Relaxed structures: WMoGeSi3

A uniaxial stress strained WMoGeSi3 along [010]. Positive strain is tensile. Indices refer to the conventional cell of the ordered crystal (Amm2). The atoms and the rest of the lattice relaxed, so that the only stress is the imposed one.

WMoGeSi3 (Amm2), -0.75% uniaxial strain along [010], relaxed in PBE:
{"group": "Amm2", "cell": {"a": 4.607, "b": 4.565, "c": 7.978}, "sites": [["Ge", "2b", 0.5, 0, 0.1668], ["Mo", "2b", 0.5, 0, 0.5005], ["Si", "2a", 0, 0, 0.3378], ["Si", "2a", 0, 0, 0.6638], ["Si", "2b", 0.5, 0, 0.8352], ["W", "2a", 0, 0, 0.9959]]}

WMoGeSi3 (Amm2), -1.5% uniaxial strain along [010], relaxed in PBE:
{"group": "Amm2", "cell": {"a": 4.611, "b": 4.531, "c": 7.989}, "sites": [["Ge", "2b", 0.5, 0, 0.1669], ["Mo", "2b", 0.5, 0, 0.5004], ["Si", "2a", 0, 0, 0.3376], ["Si", "2a", 0, 0, 0.6639], ["Si", "2b", 0.5, 0, 0.8353], ["W", "2a", 0, 0, 0.9959]]}

WMoGeSi3 (Amm2), -2.25% uniaxial strain along [010], relaxed in PBE:
{"group": "Amm2", "cell": {"a": 4.615, "b": 4.496, "c": 8.001}, "sites": [["Ge", "2b", 0.5, 0, 0.167], ["Mo", "2b", 0.5, 0, 0.5003], ["Si", "2a", 0, 0, 0.3375], ["Si", "2a", 0, 0, 0.6639], ["Si", "2b", 0.5, 0, 0.8354], ["W", "2a", 0, 0, 0.9959]]}

WMoGeSi3 (Amm2), -2.25% uniaxial strain along [010], other dimensions held, relaxed in PBE:
{"group": "Amm2", "cell": {"a": 4.603, "b": 4.496, "c": 7.968}, "sites": [["Ge", "2b", 0.5, 0, 0.167], ["Mo", "2b", 0.5, 0, 0.5004], ["Si", "2a", 0, 0, 0.3373], ["Si", "2a", 0, 0, 0.6641], ["Si", "2b", 0.5, 0, 0.8352], ["W", "2a", 0, 0, 0.9961]]}
